Relaxed structures: WS2

Biaxial strain was applied to a sheet of WS2 in its plane. Positive strain is tensile. Only the atoms relaxed in the strained cells.

A sheet of WS2, +1% biaxial strain in its plane, relaxed in PBEsol (GPAW):
6
Lattice="5.712 0 0 0 3.1858 0 0 0 16.7079" pbc="T T F"
S 0.778 0 6.623
S 3.672 1.593 7.048
W 0.142 1.593 8.285
W 2.399 0 8.423
S 4.581 0 9.66
S 1.763 1.593 10.085

A sheet of WS2, +2% biaxial strain in its plane, relaxed in PBEsol (GPAW):
6
Lattice="5.7686 0 0 0 3.2174 0 0 0 16.7079" pbc="T T F"
S 0.787 0 6.633
S 3.706 1.609 7.067
W 0.147 1.609 8.283
W 2.419 0 8.424
S 4.629 0 9.64
S 1.779 1.609 10.075

A sheet of WS2, +3% biaxial strain in its plane, relaxed in PBEsol (GPAW):
6
Lattice="5.8251 0 0 0 3.2489 0 0 0 16.7079" pbc="T T F"
S 0.794 0 6.646
S 3.736 1.624 7.089
W 0.15 1.624 8.283
W 2.442 0 8.425
S 4.681 0 9.619
S 1.797 1.624 10.061
